Relaxed structures: WMoTe4

One point defect at a time was put into WMoTe4: Te vacancy (next to 3 Mo); W vacancy. The perfect cell has 24 atoms. Its lattice was held, and the atoms relaxed.

A neutral W vacancy in WMoTe4 (P-6m2), 24-atom cell, relaxed in rev-vdW-DF2 (VASP):
{"group": "P-6m2", "cell": {"a": 7.069, "c": 14.094}, "sites": [["Mo", "1c", "1/3", "2/3", 0], ["Mo", "3j", 0.3321, 0.1661, 0], ["Te", "2g", 0, 0, 0.1296], ["Te", "2h", "1/3", "2/3", 0.3538], ["Te", "6n", 0.3352, 0.1676, 0.38], ["Te", "6n", 0.5004, 0.0009, 0.1285], ["W", "3k", 0.0436, 0.5218, 0.5]]}
